Relaxed structures: Sc3InAl2Sb6

One point defect at a time was put into Sc3InAl2Sb6: Al vacancy (site 1 of 2); Al-on-In antisite. The perfect cell has 48 atoms. Its lattice was held, and the atoms relaxed.

Sc3InAl2Sb6 (P4mm), relaxed in PBE:
{"group": "P4mm", "cell": {"a": 4.093, "c": 18.493}, "sites": [["Al", "1a", 0, 0, 0.6505], ["Al", "1b", 0.5, 0.5, 0.1823], ["In", "1b", 0.5, 0.5, 0.5211], ["Sb", "1a", 0, 0, 0.155], ["Sb", "1a", 0, 0, 0.4881], ["Sb", "1a", 0, 0, 0.8285], ["Sb", "1b", 0.5, 0.5, 0.0073], ["Sb", "1b", 0.5, 0.5, 0.3334], ["Sb", "1b", 0.5, 0.5, 0.6806], ["Sc", "1a", 0, 0, 0.3171], ["Sc", "1a", 0, 0, 0.9907], ["Sc", "1b", 0.5, 0.5, 0.8454]]}

A neutral Al vacancy (site 1 of 2) in Sc3InAl2Sb6 (P4mm), 48-atom cell, relaxed in PBE:
{"group": "I4mm", "cell": {"a": 8.186, "c": 36.986}, "sites": [["Al", "2a", 0, 0, 0.1781], ["Al", "4b", 0, 0.5, 0.1751], ["Al", "8c", 0.2497, 0.2497, 0.4085], ["In", "8c", 0.2432, 0.2432, 0.7379], ["Sb", "2a", 0, 0, 0.0828], ["Sb", "2a", 0, 0, 0.2551], ["Sb", "2a", 0, 0, 0.4226], ["Sb", "2a", 0, 0, 0.588], ["Sb", "2a", 0, 0, 0.762], ["Sb", "2a", 0, 0, 0.923], ["Sb", "4b", 0, 0.5, 0.0858], ["Sb", "4b", 0, 0.5, 0.2567], ["Sb", "4b", 0, 0.5, 0.4225], ["Sb", "8c", 0.2347, 0.2347, 0.159], ["Sb", "8c", 0.2492, 0.2492, 0.4962], ["Sb", "8c", 0.2498, 0.2498, 0.833], ["Sc", "2a", 0, 0, 0.0036], ["Sc", "2a", 0, 0, 0.3414], ["Sc", "2a", 0, 0, 0.5056], ["Sc", "2a", 0, 0, 0.8435], ["Sc", "4b", 0, 0.5, 0.0045], ["Sc", "4b", 0, 0.5, 0.3419], ["Sc", "8c", 0.2492, 0.2492, 0.5771]]}

A neutral Al-on-In antisite in Sc3InAl2Sb6 (P4mm), 48-atom cell, relaxed in PBE:
{"group": "I4mm", "cell": {"a": 8.186, "c": 36.986}, "sites": [["Al", "2a", 0, 0, 0.1569], ["Al", "2a", 0, 0, 0.6595], ["Al", "2a", 0, 0, 0.9863], ["Al", "4b", 0, 0.5, 0.1583], ["Al", "8c", 0.2492, 0.2492, 0.4253], ["In", "2a", 0, 0, 0.4941], ["In", "4b", 0, 0.5, 0.4894], ["Sb", "2a", 0, 0, 0.0818], ["Sb", "2a", 0, 0, 0.2477], ["Sb", "2a", 0, 0, 0.4115], ["Sb", "2a", 0, 0, 0.583], ["Sb", "2a", 0, 0, 0.7464], ["Sb", "2a", 0, 0, 0.9119], ["Sb", "4b", 0, 0.5, 0.0826], ["Sb", "4b", 0, 0.5, 0.2466], ["Sb", "4b", 0, 0.5, 0.4097], ["Sb", "8c", 0.236, 0.236, 0.0051], ["Sb", "8c", 0.2483, 0.2483, 0.1722], ["Sb", "8c", 0.2499, 0.2499, 0.836], ["Sc", "2a", 0, 0, 0.3285], ["Sc", "2a", 0, 0, 0.828], ["Sc", "4b", 0, 0.5, 0.3275], ["Sc", "8c", 0.2492, 0.2492, 0.0909], ["Sc", "8c", 0.2498, 0.2498, 0.2546]]}
